Computed properties of HfV3Si2C2 (P3m1)

HfV3Si2C2 was derived from HfV3Al2C2 (P3m1; itself made from TiNb3Al2C2 by substitution) by replacing Al by Si.

How was it computed?
The geometry is from r2SCAN (500 eV cutoff) under symmetry constraints. Values from the hybrid HSE06 follow a separate relaxation.

Computing times, on virtual CPUs of a shared Intel Xeon server
Method | k-points | One run
r2SCAN | 13×13×3 | 89 s on 1 CPU
r2SCAN+SOC | 13×13×3 | 4.7 min on 1 CPU
HSE06 | 11×11×3 | 2.1 min on 4 CPUs
PBEsol+DMFT (w2dynamics) | 16×16×4 | not given
One run is the wall time to compute the 8-atom cell from scratch, at fixed geometry with those k-points, plus any analysis of its bands, orbitals and charges, which differs between methods. DMFT's k-points and times are for primitive cells, which can have fewer atoms, and one run covers its bands and all the iterations of its loop.

The formation energy's elemental references include diamond-cubic C. The resistivity is only the part that phonons cause in a perfect, ordered crystal, by the Boltzmann equation with harmonic phonons and no thermal expansion. In tests, half of 74 compounds measured 1.1 to 2 times r2SCAN's value, or 1.2 to 2.1 times PBEsol's, in part from their defects. A quarter measured more, carbides often several times as much, and a few about a third less than was computed. Spin-orbit coupling is left out, and can matter with Hf: in tests with Ta, W, Re, Ir and Pt, leaving it out put the resistivity 4 to 36% low. The mean over directions is the inverse of the mean conductivity, and is near a polycrystal's value. HSE06 tends to make a metal's bands too wide and its moments too large, so a GGA is often nearer to measurement.

Where are the atoms?
data_HfV3Si2C2
_symmetry_space_group_name_H-M 'P3m1'
_symmetry_Int_Tables_number 156
_cell_length_a 3.035
_cell_length_b 3.035
_cell_length_c 12.245
_cell_angle_alpha 90
_cell_angle_beta 90
_cell_angle_gamma 120
loop_
_atom_site_label
_atom_site_fract_x
_atom_site_fract_y
_atom_site_fract_z
C1 0.6667 0.3333 0.5195
C2 0.6667 0.3333 0.9932
Si1 0.3333 0.6667 0.7566
Si2 0 0 0.2316
V1 0 0 0.6067
V2 0 0 0.9047
V3 0.3333 0.6667 0.0804
Hf1 0.3333 0.6667 0.4072

What does the calculation predict?
Method | Formation energy (eV/atom) | Volume per atom (Å³) | Resistivity from phonons at 300 K (mean over directions), in μΩ cm
r2SCAN | −0.620 | 12.21 | 45.2
HSE06 | −0.648 | 12.02 | n/a

It has no band gap in r2SCAN, and the states at the Fermi level are mainly V d. It has none in HSE06 either. Dynamical mean-field theory (PBEsol+DMFT in w2dynamics; U = 4.9 eV and J = 0.64 eV on V d) describes the paramagnet at 600 K. Such results depend on U and J. The paramagnet is a Fermi liquid. It has a mass enhancement of 1.2 and no large unscreened d moment.

What is known of its stability?
At 0 K, r2SCAN finds no imaginary vibration in a supercell of 400 atoms.